Magnetic moments of W2Mo8Ru4Co (P42/mnm)

The starting structure is that of Mo2Ru (P42/mnm), with the Ru on one of its sites replaced by Co, and the Mo on one of its sites replaced by W.

VASP relaxed the atoms and the lattice in PBE, with PBE PAW potentials (Co, Mo_pv, Ru_pv, W_sv), a 520 eV cutoff, Gaussian smearing of 0.1 eV and 3×3×6 k-points along the computed cell's own vectors. The spins are collinear and spin–orbit coupling is left out, so no moment has an orbital part. An atom's moment is the part within a sphere round it, so the atoms' moments needn't add up to the cell's.

Computing times, on virtual CPUs of a shared server
Method | k-points | Work | Runs | Total CPU time
PBE (VASP) | 3×3×6 | 1 cell of 30 atoms, relaxed | 4 | 6.4 h
A total includes any relaxation, mostly from another method's geometry, and further runs for band edges, spin states, other properties or references, whose cells and meshes can differ.

The PBE formation energy is against the pure elements, each relaxed by the same method, and has no fitted corrections. In a test on known compounds, such values lay typically 0.05 eV per atom from measured enthalpies, and over 0.18 in one case of ten.

Property | Method and value
Net spin moment of the 30-atom cell | PBE gives 0.00 μB
Formation energy | PBE gives 0.021 eV/atom
Volume | PBE gives 15.00 Å³ per atom

In PBE the state given has no atom with a moment of 0.1 μB or more, and no gap or one of under 0.1 eV. Its spins started with sizes of 2.5 μB on Co. The crystal was first relaxed from a start with parallel spins, and one other pattern of signs was then tried at that geometry. That ended with much the same moments as the first. An order that wasn't tried may lie lower. The relaxation kept the symmetry of the atoms and their starting spins. Any distortions of under 0.02 Å were then averaged out.

As the formation energy is positive, the crystal is unstable against its elements in this method.

The crystal is tetragonal (P42/mnm). Its 30-atom cell in JSON:
{"lattice_angstrom": [[9.5461, 0.0, 0.0], [0.0, 9.5461, 0.0], [0.0, 0.0, 4.9396]], "species": ["Co", "Co", "Mo", "Mo", "Mo", "Mo", "Mo", "Mo", "Mo", "Mo", "Mo", "Mo", "Mo", "Mo", "Mo", "Mo", "Mo", "Mo", "Ru", "Ru", "Ru", "Ru", "Ru", "Ru", "Ru", "Ru", "W", "W", "W", "W"], "fractional": [[0.5, 0.5, 0.5], [0.0, 0.0, 0.0], [0.3717, 0.962, 0.5], [0.6283, 0.038, 0.5], [0.1283, 0.462, 0.0], [0.8717, 0.538, 0.0], [0.962, 0.3717, 0.5], [0.038, 0.6283, 0.5], [0.462, 0.1283, 0.0], [0.538, 0.8717, 0.0], [0.3227, 0.6773, 0.2481], [0.6773, 0.3227, 0.2481], [0.1773, 0.1773, 0.7481], [0.8227, 0.8227, 0.7481], [0.6773, 0.3227, 0.7519], [0.3227, 0.6773, 0.7519], [0.8227, 0.8227, 0.2519], [0.1773, 0.1773, 0.2519], [0.433, 0.2418, 0.5], [0.567, 0.7582, 0.5], [0.067, 0.7418, 0.0], [0.933, 0.2582, 0.0], [0.2418, 0.433, 0.5], [0.7582, 0.567, 0.5], [0.7418, 0.067, 0.0], [0.2582, 0.933, 0.0], [0.1032, 0.8968, 0.5], [0.8968, 0.1032, 0.5], [0.3968, 0.3968, 0.0], [0.6032, 0.6032, 0.0]]}

Spin moments in μB, in the same order of atoms:
PBE: 0.00 0.00 0.00 0.00 0.00 0.00 0.00 0.00 0.00 0.00 0.00 0.00 0.00 0.00 0.00 0.00 0.00 0.00 0.00 0.00 0.00 0.00 0.00 0.00 0.00 0.00 0.00 0.00 0.00 0.00